Na2LiH3I2ClBr3 (P1)

Na2LiH3I2ClBr3 was built from LiHClBr (Cm) by replacing 66.7% of the Cl by I in an ordered pattern, then replacing 66.7% of the Li by Na in an ordered pattern.

How was it computed?
We optimised the atoms and lattice with plane-wave PBEsol in our DFT code. We then ran the hybrid HSE06 (Quantum ESPRESSO) and the hybrid DD-RSH-CAM+SOC (our DFT code) on the result.

Computing times, on virtual CPUs of a shared AMD EPYC server
Method | k-points | One run
PBEsol (our DFT code) | 4×4×4 | 72 s on 1 CPU
r2SCAN (our DFT code) | 4×4×4 | 65 s on 1 CPU
HSE06 (Quantum ESPRESSO) | 2×2×2 | not given
DD-RSH-CAM+SOC (our DFT code) | 2×2×2 | 2.8 min on 2 CPUs
One run is the wall time to compute the 12-atom cell from scratch, at fixed geometry with those k-points, plus any analysis of its bands, orbitals and charges, which differs between methods. One run of DD-RSH-CAM+SOC (our DFT code) leaves out the run for its permittivity.

The formation energy's elemental references include the Br2 molecule and the I2 molecule. DD-RSH-CAM is a range-separated dielectric-dependent hybrid on PBE, with full exact exchange at short range and a share 1/ε∞ at long range. Its range is here the published mean, and isn't fitted. By the cell's electronic permittivity in r2SCAN, 1/ε∞ is 35.1%.

Where are the atoms?
The crystal is triclinic (P1). Its primitive cell in POSCAR format:
Na2LiH3I2ClBr3
1.0
3.3989 0.0982 6.4487
-4.1512 0.1081 6.7711
3.7824 -6.7705 -0.2652
H Li Na I Cl Br
3 1 2 2 1 3
Direct
0.6759 0.7657 0.024
0.0277 0.3895 0.3203
0.3655 0.05 0.67
0.0109 0.029 0.9963
0.2661 0.6674 0.3169
0.68 0.3782 0.6553
0.9434 0.7069 0.0038
0.6103 0.0254 0.6825
0.2213 0.3534 0.3459
0.3945 0.7729 0.0154
0.7426 0.3942 0.2935
0.0893 0.0465 0.6762

What does the calculation predict?
Property | Method and value
Band gap (eV) | PBEsol gives 3.78, HSE06 gives 4.91, DD-RSH-CAM+SOC gives 6.48
Formation energy (eV/atom) | PBEsol gives −0.934
Volume per atom (Å³) | PBEsol gives 28.06
Harmonic-mean electron mass (m_e) | PBEsol gives 0.360

In PBEsol the gap is nearly direct in this ordered cell; the valence edge is mainly Br p and I p. Local-orbital LDA in the program SIESTA has no result, as its relaxation didn't settle in 14 steps. SCAN+rVV10 in the program VASP has no result, as its relaxation didn't settle in 14 steps.

What is known of its stability?
At 0 K, PBEsol finds almost no stiffness against one strain.